Relaxed structures: Au2CuSn3

Biaxial strain was applied to Au2CuSn3 in the (0001) plane. Positive strain is tensile. The atoms and the rest of the lattice relaxed, so that the only stress is the imposed one.

Au2CuSn3 (P63/mmc), -0.75% biaxial strain in the (0001) plane, relaxed in r2SCAN (VASP):
{"group": "P6_3/mmc", "cell": {"a": 4.257, "c": 16.252}, "sites": [["Au", "4e", 0, 0, 0.1614], ["Cu", "2a", 0, 0, 0], ["Sn", "2d", "1/3", "2/3", 0.75], ["Sn", "4f", "1/3", "2/3", 0.0738]]}

Au2CuSn3 (P63/mmc), -0.75% biaxial strain in the (0001) plane, relaxed in PBEsol (VASP):
{"group": "P6_3/mmc", "cell": {"a": 4.234, "c": 16.11}, "sites": [["Au", "4e", 0, 0, 0.1616], ["Cu", "2a", 0, 0, 0], ["Sn", "2d", "1/3", "2/3", 0.75], ["Sn", "4f", "1/3", "2/3", 0.0743]]}

Au2CuSn3 (P63/mmc), -1.5% biaxial strain in the (0001) plane, relaxed in r2SCAN (VASP):
{"group": "P6_3/mmc", "cell": {"a": 4.225, "c": 16.348}, "sites": [["Au", "4e", 0, 0, 0.1613], ["Cu", "2a", 0, 0, 0], ["Sn", "2d", "1/3", "2/3", 0.75], ["Sn", "4f", "1/3", "2/3", 0.0735]]}

Au2CuSn3 (P63/mmc), -1.5% biaxial strain in the (0001) plane, relaxed in PBEsol (VASP):
{"group": "P6_3/mmc", "cell": {"a": 4.202, "c": 16.204}, "sites": [["Au", "4e", 0, 0, 0.1616], ["Cu", "2a", 0, 0, 0], ["Sn", "2d", "1/3", "2/3", 0.75], ["Sn", "4f", "1/3", "2/3", 0.074]]}

Au2CuSn3 (P63/mmc), -2.25% biaxial strain in the (0001) plane, relaxed in r2SCAN (VASP):
{"group": "P6_3/mmc", "cell": {"a": 4.193, "c": 16.458}, "sites": [["Au", "4e", 0, 0, 0.1613], ["Cu", "2a", 0, 0, 0], ["Sn", "2d", "1/3", "2/3", 0.75], ["Sn", "4f", "1/3", "2/3", 0.0733]]}

Au2CuSn3 (P63/mmc), -2.25% biaxial strain in the (0001) plane, relaxed in PBEsol (VASP):
{"group": "P6_3/mmc", "cell": {"a": 4.17, "c": 16.313}, "sites": [["Au", "4e", 0, 0, 0.1616], ["Cu", "2a", 0, 0, 0], ["Sn", "2d", "1/3", "2/3", 0.75], ["Sn", "4f", "1/3", "2/3", 0.0738]]}

Au2CuSn3 (P63/mmc), -2.25% biaxial strain in the (0001) plane, other dimensions held, relaxed in r2SCAN (VASP):
{"group": "P6_3/mmc", "cell": {"a": 4.193, "c": 16.169}, "sites": [["Au", "4e", 0, 0, 0.1615], ["Cu", "2a", 0, 0, 0], ["Sn", "2d", "1/3", "2/3", 0.75], ["Sn", "4f", "1/3", "2/3", 0.0732]]}

Au2CuSn3 (P63/mmc), -2.25% biaxial strain in the (0001) plane, other dimensions held, relaxed in PBEsol (VASP):
{"group": "P6_3/mmc", "cell": {"a": 4.17, "c": 16.026}, "sites": [["Au", "4e", 0, 0, 0.1617], ["Cu", "2a", 0, 0, 0], ["Sn", "2d", "1/3", "2/3", 0.75], ["Sn", "4f", "1/3", "2/3", 0.0736]]}
